Relaxed structures: BN

A uniaxial stress strained BN along [110]. Positive strain is tensile. The atoms and the rest of the lattice relaxed, so that the only stress is the imposed one.

BN (F-43m), -3% uniaxial strain along [110], relaxed in PBEsol (Quantum ESPRESSO):
{"group": "Imm2", "cell": {"a": 2.474, "b": 2.55, "c": 3.633}, "sites": [["B", "2a", 0, 0, 0.0006], ["N", "2b", 0, 0.5, 0.2494]]}

BN (F-43m), -3% uniaxial strain along [110], relaxed in PBE (VASP):
{"group": "Imm2", "cell": {"a": 2.486, "b": 2.562, "c": 3.649}, "sites": [["B", "2a", 0, 0, 0.0004], ["N", "2b", 0, 0.5, 0.2496]]}

BN (F-43m), -1.5% uniaxial strain along [110], relaxed in PBEsol (Quantum ESPRESSO):
{"group": "Imm2", "cell": {"a": 2.513, "b": 2.55, "c": 3.62}, "sites": [["B", "2a", 0, 0, 0.9998], ["N", "2b", 0, 0.5, 0.7502]]}

BN (F-43m), -1.5% uniaxial strain along [110], relaxed in PBE (VASP):
{"group": "Imm2", "cell": {"a": 2.524, "b": 2.563, "c": 3.637}, "sites": [["B", "2a", 0, 0, 0.0002], ["N", "2b", 0, 0.5, 0.2498]]}

BN (F-43m), +1.5% uniaxial strain along [110], relaxed in PBEsol (Quantum ESPRESSO):
{"group": "Imm2", "cell": {"a": 2.551, "b": 2.589, "c": 3.595}, "sites": [["B", "2a", 0, 0, 0.0002], ["N", "2b", 0, 0.5, 0.2498]]}

BN (F-43m), +1.5% uniaxial strain along [110], relaxed in PBE (VASP):
{"group": "Imm2", "cell": {"a": 2.563, "b": 2.601, "c": 3.613}, "sites": [["B", "2a", 0, 0, 0.0001], ["N", "2b", 0, 0.5, 0.2499]]}

BN (F-43m), +3% uniaxial strain along [110], relaxed in PBEsol (Quantum ESPRESSO):
{"group": "Imm2", "cell": {"a": 2.551, "b": 2.627, "c": 3.582}, "sites": [["B", "2a", 0, 0, 0.0003], ["N", "2b", 0, 0.5, 0.2497]]}

BN (F-43m), +3% uniaxial strain along [110], relaxed in PBE (VASP):
{"group": "Imm2", "cell": {"a": 2.563, "b": 2.64, "c": 3.601}, "sites": [["B", "2a", 0, 0, 0.0001], ["N", "2b", 0, 0.5, 0.2499]]}

BN (F-43m), +3% uniaxial strain along [110], other dimensions held, relaxed in PBEsol (Quantum ESPRESSO):
{"group": "Imm2", "cell": {"a": 2.551, "b": 2.627, "c": 3.607}, "sites": [["B", "2a", 0, 0, 0.9998], ["N", "2b", 0, 0.5, 0.7502]]}

BN (F-43m), +3% uniaxial strain along [110], other dimensions held, relaxed in PBE (VASP):
{"group": "Imm2", "cell": {"a": 2.563, "b": 2.64, "c": 3.625}, "sites": [["B", "2a", 0, 0, 0], ["N", "2b", 0, 0.5, 0.25]]}
